Computed properties of SrAgIrGe2 (I-4m2)

This crystal was built from SrPdIrGe2 (I-4m2) by replacing Pd by Ag.

We optimised the atoms and lattice with plane-wave PBEsol in our DFT code, keeping the symmetry. For comparison we relaxed it with the hybrid HSE06 (our DFT code).

Computing times, on virtual CPUs of a shared Intel Xeon server
Method | k-points | One run
PBEsol (our DFT code) | 9×9×9 | 2 min on 1 CPU
r2SCAN (our DFT code) | 9×9×9 | 3.7 min on 1 CPU
r2SCAN-L (VASP) | 9×9×9 | not given
HSE06 (our DFT code) | 7×7×7 | 2.5 min on 4 CPUs
HSEsol+SOC (our DFT code) | 7×7×7 | 5.7 min on 16 CPUs
One run is the wall time to compute the 5-atom cell from scratch, at fixed geometry with those k-points, plus any analysis of its bands, orbitals and charges, which differs between methods.

The plasma energy is the unscreened one, from the bands' slopes on the Fermi surface, which was sampled on a fine grid of its own, and not on the k-mesh. It is not the plasmon's energy, which is shifted by transitions between bands. Among metals that have been measured, Drude fits to optical data mostly come within 10% of such values for simple and noble metals. They are up to about 40% lower for transition metals and their compounds, and lower still for strongly correlated ones. The mean over directions is a root mean square. Spin-orbit coupling can matter with Ir: in tests on metals with 5d elements, it lowered the plasma energy by 5% typically and 17% at most. The resistivity is only the part that phonons cause in a perfect, ordered crystal, by the Boltzmann equation with harmonic phonons and no thermal expansion. In tests, half of 74 compounds measured 1.1 to 2 times r2SCAN's value, or 1.2 to 2.1 times PBEsol's, in part from their defects. A quarter measured more, carbides often several times as much, and a few about a third less than was computed. Spin-orbit coupling is left out, and can matter with Ir: in tests with Ta, W, Re, Ir and Pt, leaving it out put the resistivity 4 to 36% low. The mean over directions is the inverse of the mean conductivity, and is near a polycrystal's value. HSE06 tends to make a metal's bands too wide and its moments too large, so a GGA is often nearer to measurement.

Property | Method and value
Formation energy (eV/atom) | PBEsol gives −0.389, HSE06 gives −0.367
Volume per atom (Å³) | PBEsol gives 19.66, HSE06 gives 20.13
Resistivity from phonons at 300 K (mean over directions), in μΩ cm | PBEsol gives 25.9
Drude plasma energy (mean over directions), in eV | PBEsol gives 4.69

It has no band gap in PBEsol. It has none in HSE06 or HSEsol+SOC either.

At 0 K, PBEsol finds no imaginary vibration in a supercell of 135 atoms.

The crystal is tetragonal (I-4m2). Its primitive cell in fractional coordinates:
a, b, c = 4.313, 4.313, 6.1 Å; α, β, γ = 110.71°, 69.29°, 90°
Ge 0.3753 0.6247 0.2494
Ge 0.6247 0.3753 0.7506
Sr 0 0 0
Ag 0.75 0.75 0.5
Ir 0.25 0.25 0.5